Relaxed structures: ZrTa7C8

Hydrostatic pressure was applied to ZrTa7C8. The atoms and the lattice relaxed at each pressure.

ZrTa7C8 (P2/m), at 2.5 GPa, relaxed in r2SCAN (VASP):
{"group": "P2/m", "cell": {"a": 5.49, "b": 3.171, "c": 10.512, "beta": 100.05}, "sites": [["C", "2m", 0.1246, 0, 0.8765], ["C", "2m", 0.3704, 0, 0.6309], ["C", "2n", 0.1178, 0.5, 0.3718], ["C", "2n", 0.3739, 0.5, 0.1239], ["Ta", "1b", 0, 0.5, 0], ["Ta", "1c", 0, 0, 0.5], ["Ta", "1d", 0.5, 0, 0], ["Ta", "2m", 0.2491, 0, 0.2482], ["Ta", "2n", 0.2502, 0.5, 0.7533], ["Zr", "1h", 0.5, 0.5, 0.5]]}

ZrTa7C8 (P2/m), at 2.5 GPa, relaxed in PBEsol (GPAW):
{"group": "P2/m", "cell": {"a": 5.457, "b": 3.153, "c": 10.451, "beta": 100.03}, "sites": [["C", "2m", 0.1247, 0, 0.8764], ["C", "2m", 0.3708, 0, 0.6304], ["C", "2n", 0.1185, 0.5, 0.3721], ["C", "2n", 0.3741, 0.5, 0.124], ["Ta", "1b", 0, 0.5, 0], ["Ta", "1c", 0, 0, 0.5], ["Ta", "1d", 0.5, 0, 0], ["Ta", "2m", 0.2493, 0, 0.2485], ["Ta", "2n", 0.2504, 0.5, 0.7532], ["Zr", "1h", 0.5, 0.5, 0.5]]}

ZrTa7C8 (P2/m), at 5 GPa, relaxed in r2SCAN (VASP):
{"group": "P2/m", "cell": {"a": 5.476, "b": 3.163, "c": 10.486, "beta": 100.05}, "sites": [["C", "2m", 0.1246, 0, 0.8765], ["C", "2m", 0.3705, 0, 0.6309], ["C", "2n", 0.1179, 0.5, 0.3718], ["C", "2n", 0.3739, 0.5, 0.1239], ["Ta", "1b", 0, 0.5, 0], ["Ta", "1c", 0, 0, 0.5], ["Ta", "1d", 0.5, 0, 0], ["Ta", "2m", 0.2491, 0, 0.2483], ["Ta", "2n", 0.2502, 0.5, 0.7533], ["Zr", "1h", 0.5, 0.5, 0.5]]}

ZrTa7C8 (P2/m), at 5 GPa, relaxed in PBEsol (GPAW):
{"group": "P2/m", "cell": {"a": 5.444, "b": 3.146, "c": 10.426, "beta": 100.03}, "sites": [["C", "2m", 0.1247, 0, 0.8764], ["C", "2m", 0.3709, 0, 0.6303], ["C", "2n", 0.1186, 0.5, 0.3721], ["C", "2n", 0.3741, 0.5, 0.124], ["Ta", "1b", 0, 0.5, 0], ["Ta", "1c", 0, 0, 0.5], ["Ta", "1d", 0.5, 0, 0], ["Ta", "2m", 0.2493, 0, 0.2486], ["Ta", "2n", 0.2504, 0.5, 0.7532], ["Zr", "1h", 0.5, 0.5, 0.5]]}

ZrTa7C8 (P2/m), at 7.5 GPa, relaxed in r2SCAN (VASP):
{"group": "P2/m", "cell": {"a": 5.463, "b": 3.156, "c": 10.461, "beta": 100.04}, "sites": [["C", "2m", 0.1246, 0, 0.8765], ["C", "2m", 0.3705, 0, 0.6308], ["C", "2n", 0.1179, 0.5, 0.3719], ["C", "2n", 0.374, 0.5, 0.1239], ["Ta", "1b", 0, 0.5, 0], ["Ta", "1c", 0, 0, 0.5], ["Ta", "1d", 0.5, 0, 0], ["Ta", "2m", 0.2491, 0, 0.2484], ["Ta", "2n", 0.2502, 0.5, 0.7533], ["Zr", "1h", 0.5, 0.5, 0.5]]}

ZrTa7C8 (P2/m), at 7.5 GPa, relaxed in PBEsol (GPAW):
{"group": "P2/m", "cell": {"a": 5.431, "b": 3.138, "c": 10.402, "beta": 100.03}, "sites": [["C", "2m", 0.1247, 0, 0.8764], ["C", "2m", 0.3709, 0, 0.6303], ["C", "2n", 0.1187, 0.5, 0.3722], ["C", "2n", 0.3741, 0.5, 0.124], ["Ta", "1b", 0, 0.5, 0], ["Ta", "1c", 0, 0, 0.5], ["Ta", "1d", 0.5, 0, 0], ["Ta", "2m", 0.2493, 0, 0.2486], ["Ta", "2n", 0.2504, 0.5, 0.7532], ["Zr", "1h", 0.5, 0.5, 0.5]]}
